Relaxed structures: WMo7

In WMo7, one Mo atom in 28 (site 1 of 3) was replaced by Mn or Nb. All runs used one cell of 32 atoms, in which the atoms and the lattice relaxed.

WMo7 (R-3m), relaxed in r2SCAN+rVV10:
{"group": "R-3m", "cell": {"a": 8.898, "c": 10.899}, "sites": [["Mo", "6c", 0, 0, 0.3751], ["Mo", "18h", 0.0002, 0.5001, 0.375], ["Mo", "18h", 0.0003, 0.5001, 0.1249], ["W", "6c", 0, 0, 0.1253]]}

Mn substituting for Mo (site 1 of 3) in WMo7 (R-3m), 1 in 28, spin-polarized, relaxed in r2SCAN:
{"group": "R3m", "cell": {"a": 8.907, "c": 21.82}, "sites": [["Mn", "3a", 0, 0, 0.8128], ["Mo", "3a", 0, 0, 0.1879], ["Mo", "3a", 0, 0, 0.3125], ["Mo", "3a", 0, 0, 0.6866], ["Mo", "9b", 0.0001, 0.5001, 0.3125], ["Mo", "9b", 0.0003, 0.5001, 0.8125], ["Mo", "9b", 0.0012, 0.5006, 0.9376], ["Mo", "9b", 0.0021, 0.5011, 0.1877], ["Mo", "9b", 0.0026, 0.5013, 0.5617], ["Mo", "9b", 0.1672, 0.3345, 0.0207], ["Mo", "9b", 0.1677, 0.3355, 0.7705], ["Mo", "9b", 0.1683, 0.3365, 0.3966], ["W", "3a", 0, 0, 0.0626], ["W", "3a", 0, 0, 0.4371], ["W", "3a", 0, 0, 0.5627], ["W", "3a", 0, 0, 0.9382]]}

Mn substituting for Mo (site 1 of 3) in WMo7 (R-3m), 1 in 28, spin-polarized, relaxed in PBEsol:
{"group": "R3m", "cell": {"a": 8.841, "c": 21.65}, "sites": [["Mn", "3a", 0, 0, 0.813], ["Mo", "3a", 0, 0, 0.1875], ["Mo", "3a", 0, 0, 0.3125], ["Mo", "3a", 0, 0, 0.6878], ["Mo", "9b", 0.0001, 0.5, 0.3125], ["Mo", "9b", 0.0003, 0.5001, 0.8125], ["Mo", "9b", 0.0004, 0.5002, 0.9375], ["Mo", "9b", 0.0009, 0.5004, 0.4375], ["Mo", "9b", 0.0025, 0.5012, 0.5617], ["Mo", "9b", 0.1668, 0.3336, 0.0208], ["Mo", "9b", 0.167, 0.3339, 0.5207], ["Mo", "9b", 0.1684, 0.3368, 0.3966], ["W", "3a", 0, 0, 0.0626], ["W", "3a", 0, 0, 0.4373], ["W", "3a", 0, 0, 0.5627], ["W", "3a", 0, 0, 0.937]]}

Mn substituting for Mo (site 1 of 3) in WMo7 (R-3m), 1 in 28, spin-polarized, relaxed in r2SCAN+rVV10:
{"group": "R3m", "cell": {"a": 8.886, "c": 21.767}, "sites": [["Mn", "3a", 0, 0, 0.1872], ["Mo", "3a", 0, 0, 0.3133], ["Mo", "3a", 0, 0, 0.6875], ["Mo", "3a", 0, 0, 0.8121], ["Mo", "9b", 0.0011, 0.5005, 0.3127], ["Mo", "9b", 0.0019, 0.501, 0.5628], ["Mo", "9b", 0.0033, 0.5017, 0.9367], ["Mo", "9b", 0.1667, 0.3335, 0.0208], ["Mo", "9b", 0.1668, 0.3336, 0.5208], ["Mo", "9b", 0.1672, 0.3344, 0.3957], ["Mo", "9b", 0.1676, 0.3352, 0.1456], ["Mo", "9b", 0.168, 0.336, 0.7716], ["W", "3a", 0, 0, 0.0619], ["W", "3a", 0, 0, 0.4373], ["W", "3a", 0, 0, 0.5629], ["W", "3a", 0, 0, 0.9374]]}

Nb substituting for Mo (site 1 of 3) in WMo7 (R-3m), 1 in 28, relaxed in r2SCAN:
{"group": "R3m", "cell": {"a": 8.929, "c": 21.881}, "sites": [["Mo", "3a", 0, 0, 0.1879], ["Mo", "3a", 0, 0, 0.3124], ["Mo", "3a", 0, 0, 0.6867], ["Mo", "9b", 0.0002, 0.5001, 0.8125], ["Mo", "9b", 0.0002, 0.5001, 0.3125], ["Mo", "9b", 0.0007, 0.5003, 0.0622], ["Mo", "9b", 0.001, 0.5005, 0.9376], ["Mo", "9b", 0.002, 0.501, 0.1878], ["Mo", "9b", 0.1671, 0.3342, 0.896], ["Mo", "9b", 0.1672, 0.3344, 0.0207], ["Mo", "9b", 0.1677, 0.3355, 0.7706], ["Nb", "3a", 0, 0, 0.8122], ["W", "3a", 0, 0, 0.0627], ["W", "3a", 0, 0, 0.4372], ["W", "3a", 0, 0, 0.5626], ["W", "3a", 0, 0, 0.9384]]}

Nb substituting for Mo (site 1 of 3) in WMo7 (R-3m), 1 in 28, relaxed in PBEsol:
{"group": "R3m", "cell": {"a": 8.871, "c": 21.739}, "sites": [["Mo", "3a", 0, 0, 0.3132], ["Mo", "3a", 0, 0, 0.6876], ["Mo", "3a", 0, 0, 0.8121], ["Mo", "9b", 0.0009, 0.5005, 0.4373], ["Mo", "9b", 0.0011, 0.5005, 0.3126], ["Mo", "9b", 0.0018, 0.5009, 0.5627], ["Mo", "9b", 0.1668, 0.3336, 0.5208], ["Mo", "9b", 0.1668, 0.3336, 0.0208], ["Mo", "9b", 0.167, 0.3339, 0.2711], ["Mo", "9b", 0.1671, 0.3343, 0.3957], ["Mo", "9b", 0.1675, 0.335, 0.1456], ["Nb", "3a", 0, 0, 0.1878], ["W", "3a", 0, 0, 0.0617], ["W", "3a", 0, 0, 0.4374], ["W", "3a", 0, 0, 0.5629], ["W", "3a", 0, 0, 0.9373]]}

Nb substituting for Mo (site 1 of 3) in WMo7 (R-3m), 1 in 28, relaxed in r2SCAN+rVV10:
{"group": "R3m", "cell": {"a": 8.908, "c": 21.83}, "sites": [["Mo", "3a", 0, 0, 0.3133], ["Mo", "3a", 0, 0, 0.6876], ["Mo", "3a", 0, 0, 0.8121], ["Mo", "9b", 0.0009, 0.5004, 0.4373], ["Mo", "9b", 0.001, 0.5005, 0.3126], ["Mo", "9b", 0.0021, 0.5011, 0.5628], ["Mo", "9b", 0.1668, 0.3335, 0.5208], ["Mo", "9b", 0.1668, 0.3336, 0.0208], ["Mo", "9b", 0.167, 0.334, 0.2711], ["Mo", "9b", 0.1671, 0.3343, 0.3957], ["Mo", "9b", 0.1676, 0.3353, 0.1456], ["Nb", "3a", 0, 0, 0.1878], ["W", "3a", 0, 0, 0.0616], ["W", "3a", 0, 0, 0.4374], ["W", "3a", 0, 0, 0.5628], ["W", "3a", 0, 0, 0.9373]]}
